Rh4NiIrAl6 (I4/mmm)

This crystal was modelled from Rh2NiAl3 (P4/mmm) by replacing 50% of the Ni by Pt in an ordered pattern, then replacing Pt by Ir.

How was it computed?
Our DFT code relaxed the cell in r2SCAN, with our DFT code's soft PAW datasets, plane waves to 500 eV, Gaussian smearing of 0.1 eV. A copy was also relaxed with the hybrid HSE06 (our DFT code) and PBEsol (our DFT code).

Computing times, on virtual CPUs of a shared AMD EPYC server
Method | k-points | One run
r2SCAN (our DFT code) | 8×8×8 | 77 s on 1 CPU
PBEsol (our DFT code) | 8×8×8 | 54 s on 1 CPU
r2SCAN-L (VASP) | 8×8×8 | not given
TPSS (VASP) | 8×8×8 | not given
HSE03 (our DFT code) | 8×8×8 | 62 s on 12 CPUs
HSE06 (our DFT code) | 8×8×8 | 66 s on 12 CPUs
One run is the wall time to compute the 12-atom cell from scratch, at fixed geometry with those k-points, plus any analysis of its bands, orbitals and charges, which differs between methods.

The properties listed below are for a state with no moment on Ni. HSE06 tends to make a metal's bands too wide and its moments too large, so a GGA is often nearer to measurement. The density of states is a broadened average over interpolated bands, and can be 20% or more from the value at the Fermi level itself.

Where are the atoms?
The crystal is tetragonal (I4/mmm). Its primitive cell in POSCAR format:
Rh4NiIrAl6
1.0
-2.9775 2.9775 0
-2.9775 -2.9775 0
2.9775 0 8.8413
Al Ir Ni Rh
6 1 1 4
Direct
0.25 0.75 0.5
0.75 0.25 0.5
0.0815 0.5815 0.163
0.5815 0.0815 0.163
0.4185 0.9185 0.837
0.9185 0.4185 0.837
0 0 0
0.5 0.5 0
0.1655 0.1655 0.331
0.6661 0.6661 0.3321
0.3339 0.3339 0.6679
0.8345 0.8345 0.669

What is known of its stability?
At 0 K, r2SCAN finds no imaginary vibration at the zone centre.

What does the calculation predict?
Formation energy (eV/atom): r2SCAN gives −1.049, HSE06 gives −1.201, PBEsol gives −0.979
Volume per atom (Å³): r2SCAN gives 13.06, HSE06 gives 12.97, PBEsol gives 13.00
Bulk modulus (GPa): HSE06 gives 215, PBEsol gives 210
Density of states within 0.4 eV of E_F (states/eV per atom): r2SCAN gives 0.37, HSE06 gives 0.26, PBEsol gives 0.39
Shear modulus (GPa): HSE06 gives 102, PBEsol gives 88
Debye temperature from elasticity (K): HSE06 gives 482, PBEsol gives 449

It has no band gap in r2SCAN. It has none in HSE03 or HSE06 either.